Relaxed structures: AlB3P2Sb2

One point defect at a time was put into AlB3P2Sb2: Al vacancy; P vacancy. The perfect cell has 32 atoms. Its lattice was held, and the atoms relaxed.

A neutral Al vacancy in AlB3P2Sb2 (Cmm2), 32-atom cell, relaxed in r2SCAN (VASP):
{"group": "Fmm2", "cell": {"a": 14.328, "b": 14.65, "c": 10.397}, "sites": [["Al", "4a", 0, 0, 0.7682], ["Al", "8b", 0.25, 0.25, 0.2734], ["B", "8c", 0, 0.2486, 0.2711], ["B", "8d", 0.2402, 0, 0.27], ["B", "16e", 0.1207, 0.1231, 0.9865], ["B", "16e", 0.123, 0.1241, 0.4805], ["P", "8c", 0, 0.1298, 0.3687], ["P", "8c", 0, 0.1357, 0.8791], ["P", "16e", 0.2495, 0.1132, 0.3837], ["Sb", "8d", 0.1042, 0, 0.1255], ["Sb", "8d", 0.1367, 0, 0.6136], ["Sb", "16e", 0.1184, 0.2493, 0.6126]]}

A neutral Al vacancy in AlB3P2Sb2 (Cmm2), 32-atom cell, relaxed in PBEsol (VASP):
{"group": "Fmm2", "cell": {"a": 14.209, "b": 14.624, "c": 10.35}, "sites": [["Al", "4a", 0, 0, 0.7699], ["Al", "8b", 0.25, 0.25, 0.2754], ["B", "8c", 0, 0.2483, 0.271], ["B", "8d", 0.2402, 0, 0.2696], ["B", "16e", 0.1213, 0.1227, 0.9864], ["B", "16e", 0.1228, 0.1238, 0.4796], ["P", "8c", 0, 0.1286, 0.3672], ["P", "8c", 0, 0.1365, 0.8799], ["P", "16e", 0.2499, 0.1123, 0.3844], ["Sb", "8d", 0.1043, 0, 0.1269], ["Sb", "8d", 0.1371, 0, 0.6132], ["Sb", "16e", 0.1184, 0.249, 0.6114]]}

A neutral P vacancy in AlB3P2Sb2 (Cmm2), 32-atom cell, relaxed in r2SCAN (VASP):
31
Lattice="-7.1641 0 5.1984 7.1641 0 5.1984 0 7.3251 -5.1984" pbc="T T T"
B 1.875 5.581 -2.407
B -1.641 5.657 -2.385
P 0.068 5.751 -1.368
Al -0.008 3.747 -0.212
Sb -1.59 0.097 1.44
Sb -5.293 3.703 1.494
Sb -1.871 3.703 1.494
Sb 1.884 3.759 1.489
Sb 5.28 3.759 1.489
B -5.374 1.888 2.845
B -1.79 1.888 2.845
B 1.864 1.866 2.779
B 5.3 1.866 2.779
B -1.875 5.581 2.791
B 1.641 5.657 2.813
P 0.001 1.736 3.844
Al 3.582 5.363 3.831
P -0.068 5.751 3.83
P 3.582 2.01 3.923
P -3.582 5.389 3.892
P -3.582 1.963 3.986
B -0.1 0.089 5.007
B -3.582 3.7 5.009
Al 0.008 3.747 4.987
Al 3.582 0.023 5.072
B 3.582 3.63 5.151
Sb -5.11 0.046 6.514
Sb -2.054 0.046 6.514
Sb 1.59 0.097 6.638
P -0.001 1.736 9.043
B 0.1 0.089 10.205

A neutral P vacancy in AlB3P2Sb2 (Cmm2), 32-atom cell, relaxed in PBEsol (VASP):
31
Lattice="-7.1045 0 5.1752 7.1045 0 5.1752 0 7.3122 -5.1752" pbc="T T T"
B 1.858 5.576 -2.401
B -1.62 5.65 -2.372
P 0.081 5.758 -1.367
Al -0.011 3.744 -0.231
Sb -1.574 0.102 1.439
Sb -5.251 3.691 1.5
Sb -1.853 3.691 1.5
Sb 1.869 3.757 1.495
Sb 5.235 3.757 1.495
B -5.324 1.88 2.847
B -1.781 1.88 2.847
B 1.84 1.857 2.763
B 5.264 1.857 2.763
B -1.858 5.576 2.775
B 1.62 5.65 2.803
P 0.009 1.721 3.821
Al 3.552 5.374 3.844
P -0.081 5.758 3.809
P 3.552 2.01 3.892
P -3.552 5.366 3.866
P -3.552 1.947 3.987
Al 0.011 3.744 4.945
Al 3.552 0.019 5.032
B -0.098 0.091 4.988
B -3.552 3.691 4.994
B 3.552 3.611 5.131
Sb -5.072 0.043 6.462
Sb -2.033 0.043 6.462
Sb 1.574 0.102 6.615
P -0.009 1.721 8.996
B 0.098 0.091 10.163
